LaYNi2Ge4 (Amm2)

The starting structure is a calculated one from the Open Quantum Materials Database.

Our DFT code relaxed the cell in r2SCAN, with our DFT code's soft PAW datasets, plane waves to 500 eV, Gaussian smearing of 0.1 eV. That geometry also served for the hybrid HSE06 (our DFT code). A copy was also relaxed with PBEsol (our DFT code) and the machine-learned potential SevenNet-0.

Computing times, on virtual CPUs of a shared AMD EPYC server
Method | k-points | One run
r2SCAN (our DFT code) | 9×9×9 | 83 s on 2 CPUs
r2SCAN (VASP) | 9×9×9 | not given
PBEsol (our DFT code) | 9×9×9 | 1.8 min on 1 CPU
r2SCAN+rVV10 (our DFT code) | 9×9×9 | 2.5 min on 1 CPU
MS-B86bl (VASP) | 9×9×9 | not given
HSE06 (our DFT code) | 9×9×9 | 82 s on 16 CPUs
SevenNet-0 | n/a | under 1 s on 1 CPU
One run is the wall time to compute the 8-atom cell from scratch, at fixed geometry with those k-points, plus any analysis of its bands, orbitals and charges, which differs between methods.

The properties listed below are for a state with no moment on Ni. HSE06 tends to make a metal's bands too wide and its moments too large, so a GGA is often nearer to measurement. The density of states is a broadened average over interpolated bands, and can be 20% or more from the value at the Fermi level itself.

data_LaYNi2Ge4
_symmetry_space_group_name_H-M 'Amm2'
_symmetry_Int_Tables_number 38
_cell_length_a 4.184
_cell_length_b 4.217
_cell_length_c 16.738
_cell_angle_alpha 90
_cell_angle_beta 90
_cell_angle_gamma 90
loop_
_atom_site_label
_atom_site_fract_x
_atom_site_fract_y
_atom_site_fract_z
Ni1 0 0 0.2121
Ni2 0.5 0 0.5748
Ge1 0 0 0.6445
Ge2 0 0 0.3483
Ge3 0.5 0 0.4332
Ge4 0.5 0 0.1449
Y1 0.5 0 0.7834
La1 0 0 0.0003

Formation energy (eV/atom): r2SCAN gives −0.778, PBEsol gives −0.804, SevenNet-0 gives −0.770
Volume per atom (Å³): r2SCAN gives 18.46, PBEsol gives 18.02, SevenNet-0 gives 18.83
Bulk modulus (GPa): PBEsol gives 108
Density of states at E_F (states/eV per atom): r2SCAN gives 0.41, HSE06 gives 0.34, PBEsol gives 0.43
Shear modulus (GPa): PBEsol gives 53
Debye temperature from elasticity (K): PBEsol gives 342
Highest phonon at Γ (cm⁻¹): PBEsol gives 297, SevenNet-0 gives 288

It has no band gap in r2SCAN. It has none in HSE06 either.

At 0 K, PBEsol finds no imaginary vibration at the zone centre, though SevenNet-0 finds it unstable against strain.